Relaxed structures from a DFT study of Se on N's site in Si3N4 (P63/m); 2c (on the threefold axis) N site

They can include metastable forms, forms that only their symmetry keeps from distorting, and reference structures, such as a clean host or a free molecule. Many lattices were held, and may come from another functional.

A supercell with the defect (47 N, 1 Se and 36 Si atoms, charge +1), relaxed in r2SCAN:
84
Lattice="3.8027 -6.5864 5.8111 -7.6053 0 5.8111 -3.8027 -6.5864 -5.8111" pbc="T T T"
N -2.786 -8.778 -2.163
N -6.249 -6.412 -2.159
N -2.399 -4.534 -2.215
N -1.018 -11.168 -0.761
N -1.557 -6.706 -0.761
Si -3.649 -9.279 -0.746
N -5.212 -8.57 -0.734
N -8.985 -6.814 -0.734
Si -6.209 -5.459 -0.721
Si -1.601 -4.976 -0.746
N -4.807 -4.435 -0.735
N -1.36 -1.945 -0.735
Si -0.225 -10.949 0.726
N -7.605 -8.781 0.736
Se 0 -8.781 0.746
N -2.928 -8.726 0.723
Si -6.019 -8.116 0.733
Si -8.974 -7.74 0.734
Si -1.764 -7.502 0.727
N -6.178 -6.394 0.735
N -2.421 -4.559 0.724
Si -4.025 -3.903 0.721
N -3.802 -2.195 0.715
Si -2.212 -1.534 0.721
Si -2.487 -12.075 2.199
Si -5.417 -11.662 2.179
N -1.014 -11.172 2.214
N -3.824 -10.992 2.177
Si -3.636 -9.285 2.196
N -5.203 -8.565 2.204
N -8.994 -6.808 2.204
N -1.563 -6.708 2.214
Si -6.205 -5.446 2.179
Si 1.382 -5.38 2.196
Si -9.153 -5.092 2.196
Si -1.609 -4.98 2.199
N -7.581 -4.401 2.177
N -4.812 -4.42 2.176
N -0.003 -4.364 2.177
Si -7.312 -2.702 2.199
Si 0.214 -2.649 2.18
N -1.37 -1.957 2.177
N -6.215 -11.196 3.648
Si -7.804 -10.508 3.65
Si -0.215 -10.506 3.622
N -2.727 -8.827 3.596
N 0 -8.781 3.641
Si -6.01 -8.09 3.65
Si 1.601 -8.105 3.622
Si -9.001 -7.745 3.65
Si -1.386 -7.732 3.622
N -6.209 -6.37 3.648
N 1.324 -6.397 3.596
Si -4.019 -3.891 3.627
N -3.803 -2.195 3.597
Si -2.225 -1.534 3.627
Si -5.163 -1.159 3.627
N -7.605 -8.781 3.666
N -2.428 -4.554 3.652
N -6.533 -2.205 3.653
N -5.029 -8.47 5.05
Si -5.349 -11.692 5.064
N -3.78 -10.992 5.087
Si -3.51 -9.297 5.065
N -1.438 -6.791 5.077
Si 1.309 -5.484 5.065
Si -6.212 -5.372 5.064
Si -1.623 -5.065 5.09
N -7.603 -4.363 5.087
N -4.816 -4.373 5.077
N -0.025 -4.402 5.087
Si -7.378 -2.647 5.091
N -6.189 -11.344 6.533
N -2.738 -8.795 6.535
Si -5.615 -7.892 6.537
Si -1.367 -7.735 6.532
N 1.357 -6.403 6.535
N -6.093 -6.273 6.533
N -2.449 -4.624 6.546
Si -4.02 -3.901 6.544
N -6.583 -2.153 6.546
N -5.028 -8.464 8.025
N -1.422 -6.794 7.988
N -4.816 -4.384 8.014

A supercell with the defect (119 N, 1 Se and 90 Si atoms, charge +1), relaxed in r2SCAN:
210
Lattice="0 -13.1728 0 -11.408 -6.5864 0 0 0 -14.5277" pbc="T T T"
N -9.991 -17.938 -13.802
N -6.549 -15.378 -13.802
Si -9.419 -14.478 -13.802
Si -5.172 -14.325 -13.802
N -2.438 -12.985 -13.802
N -9.892 -12.856 -13.802
N -6.251 -11.22 -13.802
Si -0.224 -10.949 -13.802
Si -7.82 -10.488 -13.802
N -7.605 -8.782 -13.802
Se 0 -8.782 -13.802
N -10.393 -8.736 -13.802
N -2.934 -8.725 -13.802
Si -6.02 -8.114 -13.802
Si -8.976 -7.743 -13.802
Si -1.765 -7.505 -13.802
N -6.171 -6.39 -13.802
N -2.421 -4.569 -13.802
Si -4.021 -3.903 -13.802
N -3.803 -2.195 -13.802
Si -2.214 -1.531 -13.802
Si -9.151 -18.279 -12.324
Si -7.315 -15.877 -12.323
N -8.839 -15.055 -12.31
N -5.225 -13.385 -12.345
Si -2.487 -12.072 -12.323
Si -10.015 -11.958 -12.324
Si -5.422 -11.666 -12.345
N -1.014 -11.163 -12.31
N -8.619 -10.956 -12.331
N -3.826 -10.991 -12.349
Si -3.649 -9.281 -12.324
Si -11.194 -9.231 -12.345
N -5.215 -8.572 -12.332
N -8.982 -6.817 -12.331
N -1.556 -6.713 -12.31
Si -6.2 -5.45 -12.345
Si -1.606 -4.983 -12.323
N -7.582 -4.405 -12.349
N -4.809 -4.418 -12.345
N 0 -4.364 -12.349
N -1.374 -1.956 -12.345
N -10.011 -17.777 -10.904
N -6.534 -15.386 -10.87
Si -9.803 -14.676 -10.892
Si -5.17 -14.324 -10.882
N -10.02 -12.954 -10.904
N -2.452 -12.994 -10.87
N -6.237 -11.21 -10.889
Si -7.81 -10.49 -10.876
Si -0.203 -10.518 -10.892
N -10.392 -8.753 -10.889
N -7.605 -8.782 -10.863
N -2.785 -8.787 -10.904
N 0 -8.782 -10.896
Si -6.024 -8.105 -10.876
Si -8.982 -7.751 -10.876
Si -1.402 -7.738 -10.892
N -6.187 -6.383 -10.889
N -2.422 -4.552 -10.87
Si -4.023 -3.901 -10.882
N -3.803 -2.195 -10.898
Si -2.215 -1.533 -10.882
Si -9.192 -18.238 -9.435
Si -7.385 -15.851 -9.433
N -8.97 -15.134 -9.447
N -5.217 -13.377 -9.436
Si -10.031 -12.014 -9.435
Si -2.429 -12.025 -9.433
Si -5.397 -11.655 -9.436
N -8.626 -11.001 -9.437
N -3.805 -10.979 -9.441
N -1.016 -11.011 -9.447
Si -11.198 -9.258 -9.436
Si -3.593 -9.266 -9.435
N -5.173 -8.557 -9.437
N -9.017 -6.788 -9.437
N -1.422 -6.788 -9.447
Si -6.222 -5.433 -9.436
Si -1.594 -5.056 -9.433
N -7.603 -4.392 -9.441
N -4.82 -4.416 -9.436
N -0.001 -4.388 -9.441
N -1.37 -1.966 -9.436
N -10.033 -17.783 -7.991
N -6.585 -15.349 -7.984
Si -9.815 -14.693 -7.99
Si -5.184 -14.328 -7.986
N -10.004 -12.97 -7.991
N -2.394 -12.968 -7.984
N -6.232 -11.2 -7.988
Si -7.817 -10.498 -7.985
Si -0.212 -10.499 -7.99
N -10.386 -8.762 -7.988
N -7.605 -8.782 -7.985
N -2.779 -8.765 -7.991
N 0 -8.782 -7.997
Si -6.013 -8.107 -7.985
Si -8.986 -7.74 -7.985
Si -1.381 -7.74 -7.99
N -6.198 -6.383 -7.988
N -2.428 -4.615 -7.984
Si -4.013 -3.912 -7.986
N -3.803 -2.195 -7.991
Si -2.211 -1.519 -7.986
Si -9.198 -18.237 -6.538
Si -7.396 -15.848 -6.538
N -8.981 -15.143 -6.538
N -5.212 -13.376 -6.538
Si -10.029 -12.019 -6.538
Si -2.422 -12.016 -6.538
Si -5.394 -11.652 -6.538
N -8.626 -11.002 -6.538
N -3.802 -10.976 -6.538
N -1.019 -10.996 -6.538
Si -11.197 -9.262 -6.538
Si -3.59 -9.262 -6.538
N -5.172 -8.556 -6.538
N -9.018 -6.788 -6.538
N -1.408 -6.793 -6.538
Si -6.225 -5.432 -6.538
Si -1.59 -5.067 -6.538
N -7.607 -4.391 -6.538
N -4.823 -4.412 -6.538
N 0.001 -4.392 -6.538
N -1.373 -1.971 -6.538
N -10.033 -17.783 -5.085
N -6.585 -15.349 -5.092
Si -9.815 -14.693 -5.086
Si -5.184 -14.328 -5.09
N -10.004 -12.97 -5.085
N -2.395 -12.968 -5.092
N -6.232 -11.2 -5.088
Si -7.817 -10.498 -5.091
Si -0.212 -10.499 -5.086
N -10.386 -8.762 -5.088
N -7.605 -8.782 -5.09
N -2.779 -8.765 -5.085
N 0 -8.782 -5.079
Si -6.013 -8.107 -5.091
Si -8.986 -7.74 -5.091
Si -1.381 -7.74 -5.086
N -6.198 -6.383 -5.088
N -2.428 -4.615 -5.091
Si -4.013 -3.912 -5.09
N -3.803 -2.195 -5.084
Si -2.211 -1.519 -5.09
Si -9.192 -18.238 -3.641
Si -7.385 -15.851 -3.643
N -8.97 -15.134 -3.629
N -5.218 -13.377 -3.64
Si -10.031 -12.014 -3.641
Si -2.429 -12.025 -3.643
Si -5.397 -11.655 -3.64
N -8.626 -11.001 -3.639
N -3.805 -10.979 -3.635
N -1.016 -11.011 -3.629
Si -11.198 -9.258 -3.64
Si -3.593 -9.266 -3.641
N -5.173 -8.557 -3.639
N -9.017 -6.788 -3.639
N -1.422 -6.788 -3.629
Si -6.222 -5.433 -3.64
Si -1.594 -5.056 -3.643
N -7.603 -4.392 -3.635
N -4.82 -4.417 -3.64
N -0.001 -4.388 -3.635
N -1.37 -1.966 -3.64
N -10.011 -17.777 -2.171
N -6.534 -15.386 -2.206
Si -9.803 -14.676 -2.184
Si -5.17 -14.324 -2.194
N -10.02 -12.954 -2.172
N -2.452 -12.994 -2.206
N -6.237 -11.209 -2.187
Si -7.81 -10.49 -2.2
Si -0.203 -10.518 -2.184
N -10.392 -8.753 -2.187
N -7.605 -8.782 -2.212
N -2.785 -8.787 -2.172
N 0 -8.782 -2.18
Si -6.024 -8.105 -2.2
Si -8.982 -7.751 -2.2
Si -1.402 -7.738 -2.184
N -6.187 -6.383 -2.187
N -2.422 -4.552 -2.206
Si -4.023 -3.901 -2.194
N -3.803 -2.195 -2.177
Si -2.215 -1.533 -2.194
Si -9.151 -18.279 -0.752
Si -7.315 -15.877 -0.752
N -8.839 -15.055 -0.766
Si -2.487 -12.072 -0.752
Si -10.015 -11.958 -0.752
N -1.014 -11.163 -0.766
Si -3.649 -9.281 -0.752
N -1.556 -6.713 -0.766
Si -1.606 -4.983 -0.752
N -5.225 -13.385 -0.73
Si -5.422 -11.666 -0.731
N -8.619 -10.956 -0.744
N -3.826 -10.991 -0.727
Si -11.194 -9.231 -0.731
N -5.215 -8.572 -0.744
N -8.982 -6.817 -0.744
Si -6.2 -5.45 -0.731
N -7.582 -4.405 -0.727
N -4.809 -4.418 -0.73
N 0 -4.364 -0.727
N -1.374 -1.956 -0.73

A supercell with the defect (47 N, 1 Se and 36 Si atoms, charge +1), relaxed in HSE06:
84
Lattice="3.7991 -6.5802 5.8041 -7.5982 0 5.8041 -3.7991 -6.5802 -5.8041" pbc="T T T"
N -2.783 -8.769 -2.162
N -6.243 -6.408 -2.158
N -2.4 -4.53 -2.215
N -1.02 -11.157 -0.762
N -1.555 -6.699 -0.762
Si -3.644 -9.271 -0.747
N -5.207 -8.564 -0.735
N -8.975 -6.807 -0.735
Si -6.205 -5.456 -0.722
Si -1.601 -4.97 -0.747
N -4.806 -4.431 -0.736
N -1.358 -1.947 -0.736
Si -0.228 -10.94 0.724
N -7.598 -8.774 0.734
Se 0 -8.774 0.744
N -2.926 -8.715 0.72
Si -6.013 -8.111 0.731
Si -8.964 -7.732 0.731
Si -1.762 -7.493 0.724
N -6.173 -6.39 0.732
N -2.422 -4.556 0.721
Si -4.025 -3.899 0.718
N -3.799 -2.193 0.711
Si -2.21 -1.536 0.718
Si -2.487 -12.066 2.195
Si -5.412 -11.649 2.175
N -1.016 -11.161 2.209
N -3.82 -10.982 2.173
Si -3.632 -9.276 2.192
N -5.198 -8.559 2.2
N -8.985 -6.802 2.2
N -1.56 -6.7 2.209
Si -6.201 -5.443 2.175
Si 1.381 -5.377 2.192
Si -9.146 -5.087 2.192
Si -1.608 -4.973 2.195
N -7.575 -4.397 2.173
N -4.811 -4.416 2.172
N -0.002 -4.361 2.173
Si -7.302 -2.701 2.195
Si 0.216 -2.649 2.175
N -1.368 -1.958 2.172
N -6.211 -11.186 3.642
Si -7.799 -10.498 3.645
Si -0.219 -10.495 3.614
N -2.723 -8.817 3.589
N 0 -8.774 3.633
Si -6.005 -8.085 3.645
Si 1.6 -8.102 3.614
Si -8.991 -7.738 3.645
Si -1.382 -7.724 3.615
N -6.203 -6.366 3.642
N 1.324 -6.394 3.589
N -2.428 -4.549 3.646
Si -4.018 -3.887 3.62
N -6.525 -2.203 3.646
N -3.799 -2.193 3.59
Si -2.223 -1.536 3.62
Si -5.156 -1.157 3.621
N -7.598 -8.774 3.663
N -5.024 -8.465 5.042
Si -5.345 -11.681 5.057
N -3.777 -10.982 5.079
Si -3.504 -9.288 5.057
N -1.434 -6.783 5.068
Si 1.306 -5.482 5.057
Si -6.207 -5.369 5.057
Si -1.622 -5.059 5.082
N -7.596 -4.36 5.079
N -4.813 -4.369 5.069
N -0.025 -4.398 5.08
Si -7.369 -2.646 5.082
N -6.186 -11.336 6.524
N -2.735 -8.785 6.525
Si -5.608 -7.888 6.528
Si -1.364 -7.726 6.522
N 1.357 -6.4 6.525
N -6.085 -6.27 6.524
N -2.448 -4.62 6.536
Si -4.018 -3.898 6.535
N -6.576 -2.151 6.537
N -5.023 -8.46 8.013
N -1.419 -6.786 7.976
N -4.813 -4.38 8.003

A supercell with the defect (47 N, 1 Se and 36 Si atoms, charge +1), relaxed in PBEsol:
84
Lattice="3.8129 -6.6042 5.8211 -7.6259 0 5.8211 -3.8129 -6.6042 -5.8211" pbc="T T T"
N -2.78 -8.802 -2.168
N -6.273 -6.443 -2.164
N -2.414 -4.531 -2.223
N -1.034 -11.203 -0.768
Si -3.646 -9.307 -0.75
N -1.559 -6.711 -0.768
Si -1.611 -4.975 -0.751
N -5.218 -8.603 -0.737
N -9.006 -6.822 -0.737
Si -6.235 -5.485 -0.724
N -4.833 -4.451 -0.738
N -1.355 -1.961 -0.738
Si -0.24 -10.982 0.725
N -7.626 -8.806 0.735
N -2.925 -8.747 0.722
Si -6.03 -8.152 0.733
Si -8.99 -7.751 0.733
Si -1.764 -7.509 0.725
N -6.2 -6.424 0.735
N -2.437 -4.564 0.723
Si -4.051 -3.912 0.72
N -3.813 -2.201 0.715
Si -2.213 -1.553 0.72
Se 0 -8.806 0.751
Si -2.505 -12.12 2.202
Si -5.437 -11.68 2.181
N -1.029 -11.207 2.219
N -3.834 -11.021 2.178
Si -3.634 -9.311 2.199
N -5.21 -8.597 2.206
N -9.015 -6.817 2.206
N -1.566 -6.713 2.219
Si -6.231 -5.473 2.181
Si 1.379 -5.406 2.198
Si -9.184 -5.095 2.199
Si -1.618 -4.979 2.202
N -7.603 -4.414 2.178
N -4.839 -4.436 2.178
N -0.002 -4.377 2.178
Si -7.316 -2.714 2.202
Si 0.229 -2.66 2.182
N -1.365 -1.973 2.178
Si -0.232 -10.53 3.625
N -2.717 -8.852 3.599
Si 1.609 -8.144 3.625
Si -1.378 -7.742 3.625
N 1.318 -6.429 3.598
Si -4.045 -3.9 3.631
N -3.813 -2.201 3.598
Si -2.227 -1.553 3.631
Si -5.168 -1.151 3.631
N -6.239 -11.215 3.653
Si -7.838 -10.533 3.656
N -7.626 -8.806 3.673
N 0 -8.806 3.65
Si -6.023 -8.126 3.656
Si -9.016 -7.758 3.656
N -6.233 -6.399 3.653
N -2.443 -4.554 3.657
N -6.536 -2.211 3.658
Si -5.368 -11.713 5.071
N -3.79 -11.023 5.094
Si -3.503 -9.325 5.071
N -5.033 -8.503 5.053
N -1.437 -6.797 5.083
Si 1.301 -5.512 5.07
Si -6.237 -5.397 5.071
Si -1.633 -5.066 5.098
N -7.624 -4.374 5.094
N -4.841 -4.388 5.084
N -0.026 -4.415 5.095
Si -7.384 -2.657 5.098
N -6.214 -11.367 6.542
N -2.734 -8.815 6.544
Si -5.621 -7.926 6.546
Si -1.362 -7.744 6.541
N 1.359 -6.433 6.544
N -6.113 -6.302 6.542
N -2.463 -4.627 6.556
Si -4.044 -3.911 6.554
N -6.589 -2.157 6.556
N -5.032 -8.497 8.04
N -1.422 -6.8 8
N -4.84 -4.399 8.027
